Relaxed structures: Co2Ag3Cu11

A uniaxial stress strained Co2Ag3Cu11 along [0001]. Positive strain is tensile. Indices refer to the conventional cell of the ordered crystal (P3m1). The atoms and the rest of the lattice relaxed, so that the only stress is the imposed one.

Co2Ag3Cu11 (P3m1), -0.8% uniaxial strain along [0001], spin-polarized, relaxed in LDA (VASP):
{"group": "P3m1", "cell": {"a": 2.586, "c": 32.903}, "sites": [["Ag", "1a", 0, 0, 0.6172], ["Ag", "1b", "1/3", "2/3", 0.8115], ["Ag", "1c", "2/3", "1/3", 0.9459], ["Co", "1a", 0, 0, 0.4905], ["Co", "1a", 0, 0, 0.8787], ["Cu", "1a", 0, 0, 0.0134], ["Cu", "1a", 0, 0, 0.1326], ["Cu", "1a", 0, 0, 0.2521], ["Cu", "1a", 0, 0, 0.3715], ["Cu", "1a", 0, 0, 0.744], ["Cu", "1b", "1/3", "2/3", 0.0729], ["Cu", "1b", "1/3", "2/3", 0.3118], ["Cu", "1b", "1/3", "2/3", 0.5494], ["Cu", "1c", "2/3", "1/3", 0.1924], ["Cu", "1c", "2/3", "1/3", 0.4314], ["Cu", "1c", "2/3", "1/3", 0.6849]]}

Co2Ag3Cu11 (P3m1), -1.6% uniaxial strain along [0001], spin-polarized, relaxed in LDA (VASP):
{"group": "P3m1", "cell": {"a": 2.592, "c": 32.638}, "sites": [["Ag", "1a", 0, 0, 0.6173], ["Ag", "1b", "1/3", "2/3", 0.8115], ["Ag", "1c", "2/3", "1/3", 0.9459], ["Co", "1a", 0, 0, 0.4906], ["Co", "1a", 0, 0, 0.8787], ["Cu", "1a", 0, 0, 0.0133], ["Cu", "1a", 0, 0, 0.1326], ["Cu", "1a", 0, 0, 0.2521], ["Cu", "1a", 0, 0, 0.3715], ["Cu", "1a", 0, 0, 0.744], ["Cu", "1b", "1/3", "2/3", 0.0729], ["Cu", "1b", "1/3", "2/3", 0.3118], ["Cu", "1b", "1/3", "2/3", 0.5495], ["Cu", "1c", "2/3", "1/3", 0.1923], ["Cu", "1c", "2/3", "1/3", 0.4314], ["Cu", "1c", "2/3", "1/3", 0.6849]]}

Co2Ag3Cu11 (P3m1), -2.4% uniaxial strain along [0001], spin-polarized, relaxed in LDA (VASP):
{"group": "P3m1", "cell": {"a": 2.598, "c": 32.372}, "sites": [["Ag", "1a", 0, 0, 0.6173], ["Ag", "1b", "1/3", "2/3", 0.8114], ["Ag", "1c", "2/3", "1/3", 0.9459], ["Co", "1a", 0, 0, 0.4906], ["Co", "1a", 0, 0, 0.8787], ["Cu", "1a", 0, 0, 0.0133], ["Cu", "1a", 0, 0, 0.1326], ["Cu", "1a", 0, 0, 0.252], ["Cu", "1a", 0, 0, 0.3715], ["Cu", "1a", 0, 0, 0.744], ["Cu", "1b", "1/3", "2/3", 0.0728], ["Cu", "1b", "1/3", "2/3", 0.3118], ["Cu", "1b", "1/3", "2/3", 0.5495], ["Cu", "1c", "2/3", "1/3", 0.1923], ["Cu", "1c", "2/3", "1/3", 0.4313], ["Cu", "1c", "2/3", "1/3", 0.6849]]}

Co2Ag3Cu11 (P3m1), -2.4% uniaxial strain along [0001], other dimensions held, spin-polarized, relaxed in LDA (VASP):
{"group": "P3m1", "cell": {"a": 2.58, "c": 32.372}, "sites": [["Ag", "1a", 0, 0, 0.6173], ["Ag", "1b", "1/3", "2/3", 0.8114], ["Ag", "1c", "2/3", "1/3", 0.9458], ["Co", "1a", 0, 0, 0.4906], ["Co", "1a", 0, 0, 0.8787], ["Cu", "1a", 0, 0, 0.0132], ["Cu", "1a", 0, 0, 0.1325], ["Cu", "1a", 0, 0, 0.252], ["Cu", "1a", 0, 0, 0.3715], ["Cu", "1a", 0, 0, 0.7441], ["Cu", "1b", "1/3", "2/3", 0.0728], ["Cu", "1b", "1/3", "2/3", 0.3118], ["Cu", "1b", "1/3", "2/3", 0.5496], ["Cu", "1c", "2/3", "1/3", 0.1923], ["Cu", "1c", "2/3", "1/3", 0.4314], ["Cu", "1c", "2/3", "1/3", 0.6849]]}
